Relaxed structures: In4GaP3As2

A uniaxial stress strained In4GaP3As2 along [11-20]. Positive strain is tensile. Indices refer to the conventional cell of the ordered crystal (R3m). The atoms and the rest of the lattice relaxed, so that the only stress is the imposed one.

In4GaP3As2 (R3m), relaxed in r2SCAN (our DFT code):
{"group": "R3m", "cell": {"a": 4.17, "c": 51.251}, "sites": [["As", "3a", 0, 0, 0.5534], ["As", "3a", 0, 0, 0.75], ["Ga", "3a", 0, 0, 0.6011], ["In", "3a", 0, 0, 0.2012], ["In", "3a", 0, 0, 0.3978], ["In", "3a", 0, 0, 0.8014], ["In", "3a", 0, 0, 0.9979], ["P", "3a", 0, 0, 0.1515], ["P", "3a", 0, 0, 0.348], ["P", "3a", 0, 0, 0.9478]]}

In4GaP3As2 (R3m), relaxed in N12 (VASP):
{"group": "R3m", "cell": {"a": 4.136, "c": 50.816}, "sites": [["As", "3a", 0, 0, 0.25], ["As", "3a", 0, 0, 0.4468], ["Ga", "3a", 0, 0, 0.3988], ["In", "3a", 0, 0, 0.002], ["In", "3a", 0, 0, 0.1985], ["In", "3a", 0, 0, 0.6023], ["In", "3a", 0, 0, 0.7989], ["P", "3a", 0, 0, 0.0521], ["P", "3a", 0, 0, 0.652], ["P", "3a", 0, 0, 0.8486]]}

In4GaP3As2 (R3m), -1.5% uniaxial strain along [11-20], relaxed in r2SCAN (our DFT code):
{"group": "Cm", "cell": {"a": 7.259, "b": 4.107, "c": 17.316, "beta": 98.41}, "sites": [["As", "2a", 0.0525, 0.5, 0.6604], ["As", "2a", 0.2494, 0.5, 0.2503], ["Ga", "2a", 0.1008, 0.5, 0.8033], ["In", "2a", 0.2021, 0, 0.6035], ["In", "2a", 0.3022, 0.5, 0.4039], ["In", "2a", 0.3989, 0, 0.193], ["In", "2a", 0.4988, 0.5, 0.9933], ["P", "2a", 0.1507, 0, 0.4547], ["P", "2a", 0.3474, 0, 0.0442], ["P", "2a", 0.4473, 0.5, 0.8435]]}

In4GaP3As2 (R3m), -1.5% uniaxial strain along [11-20], relaxed in PBEsol (our DFT code):
{"group": "Cm", "cell": {"a": 7.232, "b": 4.091, "c": 17.248, "beta": 98.42}, "sites": [["As", "2a", 0.0525, 0.5, 0.6606], ["As", "2a", 0.2494, 0.5, 0.2503], ["Ga", "2a", 0.1012, 0.5, 0.8039], ["In", "2a", 0.202, 0, 0.6033], ["In", "2a", 0.3023, 0.5, 0.404], ["In", "2a", 0.3988, 0, 0.1927], ["In", "2a", 0.4988, 0.5, 0.9932], ["P", "2a", 0.1506, 0, 0.4546], ["P", "2a", 0.3472, 0, 0.044], ["P", "2a", 0.4473, 0.5, 0.8435]]}

In4GaP3As2 (R3m), -1.5% uniaxial strain along [11-20], relaxed in N12 (VASP):
{"group": "Cm", "cell": {"a": 7.2, "b": 4.074, "c": 17.169, "beta": 98.42}, "sites": [["As", "2a", 0.0523, 0.5, 0.66], ["As", "2a", 0.2493, 0.5, 0.2504], ["Ga", "2a", 0.1014, 0.5, 0.8034], ["In", "2a", 0.2018, 0, 0.603], ["In", "2a", 0.3022, 0.5, 0.4042], ["In", "2a", 0.3986, 0, 0.1928], ["In", "2a", 0.4988, 0.5, 0.9936], ["P", "2a", 0.1506, 0, 0.4544], ["P", "2a", 0.3473, 0, 0.0442], ["P", "2a", 0.4478, 0.5, 0.8439]]}

In4GaP3As2 (R3m), +1.5% uniaxial strain along [11-20], relaxed in r2SCAN (our DFT code):
{"group": "Cm", "cell": {"a": 7.184, "b": 4.232, "c": 17.188, "beta": 97.61}, "sites": [["As", "2a", 0.2494, 0, 0.7502], ["As", "2a", 0.4457, 0, 0.3403], ["Ga", "2a", 0.3985, 0, 0.1965], ["In", "2a", 0.0031, 0, 0.0061], ["In", "2a", 0.1033, 0.5, 0.8064], ["In", "2a", 0.1994, 0, 0.5956], ["In", "2a", 0.2995, 0.5, 0.396], ["P", "2a", 0.0518, 0, 0.1568], ["P", "2a", 0.1515, 0.5, 0.9562], ["P", "2a", 0.3478, 0.5, 0.5459]]}

In4GaP3As2 (R3m), +1.5% uniaxial strain along [11-20], relaxed in PBEsol (our DFT code):
{"group": "Cm", "cell": {"a": 7.154, "b": 4.216, "c": 17.116, "beta": 97.59}, "sites": [["As", "2a", 0.2493, 0, 0.7502], ["As", "2a", 0.4455, 0, 0.3401], ["Ga", "2a", 0.3985, 0, 0.1959], ["In", "2a", 0.0031, 0, 0.0062], ["In", "2a", 0.1034, 0.5, 0.8067], ["In", "2a", 0.1994, 0, 0.5955], ["In", "2a", 0.2995, 0.5, 0.3962], ["P", "2a", 0.0518, 0, 0.1568], ["P", "2a", 0.1515, 0.5, 0.9564], ["P", "2a", 0.3478, 0.5, 0.546]]}

In4GaP3As2 (R3m), +1.5% uniaxial strain along [11-20], relaxed in N12 (VASP):
{"group": "Cm", "cell": {"a": 7.127, "b": 4.198, "c": 17.043, "beta": 97.61}, "sites": [["As", "2a", 0.2495, 0, 0.7502], ["As", "2a", 0.4457, 0, 0.3406], ["Ga", "2a", 0.3983, 0, 0.1963], ["In", "2a", 0.0031, 0, 0.0058], ["In", "2a", 0.1035, 0.5, 0.8066], ["In", "2a", 0.1994, 0, 0.5953], ["In", "2a", 0.2996, 0.5, 0.3965], ["P", "2a", 0.0514, 0, 0.1564], ["P", "2a", 0.1516, 0.5, 0.9562], ["P", "2a", 0.3479, 0.5, 0.5461]]}

In4GaP3As2 (R3m), +3% uniaxial strain along [11-20], relaxed in r2SCAN (our DFT code):
{"group": "Cm", "cell": {"a": 7.146, "b": 4.295, "c": 17.123, "beta": 97.17}, "sites": [["As", "2a", 0.2488, 0, 0.7505], ["As", "2a", 0.4448, 0, 0.3406], ["Ga", "2a", 0.398, 0, 0.1965], ["In", "2a", 0.0041, 0, 0.0058], ["In", "2a", 0.1044, 0.5, 0.8061], ["In", "2a", 0.2001, 0, 0.5954], ["In", "2a", 0.3003, 0.5, 0.3958], ["P", "2a", 0.0513, 0, 0.1569], ["P", "2a", 0.151, 0.5, 0.9564], ["P", "2a", 0.347, 0.5, 0.5461]]}

In4GaP3As2 (R3m), +3% uniaxial strain along [11-20], relaxed in PBEsol (our DFT code):
{"group": "Cm", "cell": {"a": 7.113, "b": 4.278, "c": 17.051, "beta": 97.13}, "sites": [["As", "2a", 0.2486, 0, 0.7505], ["As", "2a", 0.4445, 0, 0.3404], ["Ga", "2a", 0.3984, 0, 0.1957], ["In", "2a", 0.0041, 0, 0.0059], ["In", "2a", 0.1045, 0.5, 0.8065], ["In", "2a", 0.2002, 0, 0.5953], ["In", "2a", 0.3002, 0.5, 0.396], ["P", "2a", 0.0514, 0, 0.157], ["P", "2a", 0.151, 0.5, 0.9566], ["P", "2a", 0.3471, 0.5, 0.5462]]}

In4GaP3As2 (R3m), +3% uniaxial strain along [11-20], relaxed in N12 (VASP):
{"group": "Cm", "cell": {"a": 7.089, "b": 4.26, "c": 16.981, "beta": 97.18}, "sites": [["As", "2a", 0.2489, 0, 0.7504], ["As", "2a", 0.4448, 0, 0.3409], ["Ga", "2a", 0.3981, 0, 0.1962], ["In", "2a", 0.0041, 0, 0.0055], ["In", "2a", 0.1045, 0.5, 0.8063], ["In", "2a", 0.2, 0, 0.5951], ["In", "2a", 0.3002, 0.5, 0.3963], ["P", "2a", 0.0512, 0, 0.1565], ["P", "2a", 0.1511, 0.5, 0.9564], ["P", "2a", 0.3471, 0.5, 0.5463]]}

In4GaP3As2 (R3m), +3% uniaxial strain along [11-20], other dimensions held, relaxed in r2SCAN (our DFT code):
{"group": "Cm", "cell": {"a": 7.222, "b": 4.295, "c": 17.253, "beta": 98.02}, "sites": [["As", "2a", 0.2484, 0, 0.7505], ["As", "2a", 0.4455, 0, 0.3408], ["Ga", "2a", 0.398, 0, 0.1967], ["In", "2a", 0.0035, 0, 0.0057], ["In", "2a", 0.1038, 0.5, 0.806], ["In", "2a", 0.2005, 0, 0.5954], ["In", "2a", 0.3007, 0.5, 0.3958], ["P", "2a", 0.0512, 0, 0.1567], ["P", "2a", 0.1506, 0.5, 0.9562], ["P", "2a", 0.3477, 0.5, 0.5461]]}

In4GaP3As2 (R3m), +3% uniaxial strain along [11-20], other dimensions held, relaxed in PBEsol (our DFT code):
{"group": "Cm", "cell": {"a": 7.194, "b": 4.278, "c": 17.182, "beta": 98.02}, "sites": [["As", "2a", 0.2482, 0, 0.7505], ["As", "2a", 0.4453, 0, 0.3406], ["Ga", "2a", 0.3983, 0, 0.196], ["In", "2a", 0.0035, 0, 0.0058], ["In", "2a", 0.1039, 0.5, 0.8064], ["In", "2a", 0.2006, 0, 0.5953], ["In", "2a", 0.3007, 0.5, 0.396], ["P", "2a", 0.0513, 0, 0.1567], ["P", "2a", 0.1505, 0.5, 0.9565], ["P", "2a", 0.3477, 0.5, 0.5462]]}

In4GaP3As2 (R3m), +3% uniaxial strain along [11-20], other dimensions held, relaxed in N12 (VASP):
{"group": "Cm", "cell": {"a": 7.164, "b": 4.26, "c": 17.106, "beta": 98.02}, "sites": [["As", "2a", 0.2484, 0, 0.7505], ["As", "2a", 0.4456, 0, 0.3411], ["Ga", "2a", 0.3982, 0, 0.1964], ["In", "2a", 0.0034, 0, 0.0054], ["In", "2a", 0.1038, 0.5, 0.8063], ["In", "2a", 0.2004, 0, 0.5951], ["In", "2a", 0.3008, 0.5, 0.3963], ["P", "2a", 0.0512, 0, 0.1564], ["P", "2a", 0.1507, 0.5, 0.9563], ["P", "2a", 0.3477, 0.5, 0.5463]]}
